Computed properties of ScAgC2 (P4/nmm)

The starting structure is that of ScCoC2 (P4/nmm), with Co replaced by Ag.

We optimised the atoms and lattice with plane-wave PBE in VASP, keeping the symmetry. For comparison we relaxed it with the machine-learned potential PET-MAD-S 1.6.

Computing times, on virtual CPUs of a shared server
Method | k-points | One run
PBE (VASP) | 10×10×5 | 1.9 min on 1 CPU
r2SCAN (VASP) | 10×10×5 | 3.7 min on 2 CPUs
PET-MAD-S 1.6 | n/a | under 1 s on 1 CPU
One run is the wall time to compute the 8-atom cell from scratch, at fixed geometry with those k-points, plus any analysis of its bands, orbitals and charges, which differs between methods.

A machine-learned potential finds that this structure, once disturbed, distorts and gains at least 193 meV per atom. The density of states is a broadened average over interpolated bands, and can be 20% or more from the value at the Fermi level itself. The formation energy's elemental references include diamond-cubic C.

Property | PBE | PET-MAD-S 1.6
Formation energy (eV/atom) | 0.154 | 0.111
Volume per atom (Å³) | 12.99 | 12.86
Density of states at E_F (states/eV per atom) | 0.22 | n/a

It has no band gap in PBE, and the states at the Fermi level are mainly Sc d and C p.

At 0 K, PET-MAD-S 1.6 finds it unstable, with imaginary vibration at the zone centre (down to 108i cm⁻¹). In PBE it is unstable against its elements.

The crystal is tetragonal (P4/nmm). Its primitive cell in fractional coordinates:
a, b, c = 3.617, 3.617, 7.94 Å; α, β, γ = 90°, 90°, 90°
C 0 0.5 0.7971
C 0.5 0 0.3714
C 0.5 0 0.2029
C 0 0.5 0.6286
Sc 0.5 0 0.6411
Sc 0 0.5 0.3589
Ag 0.5 0.5 0
Ag 0 0 0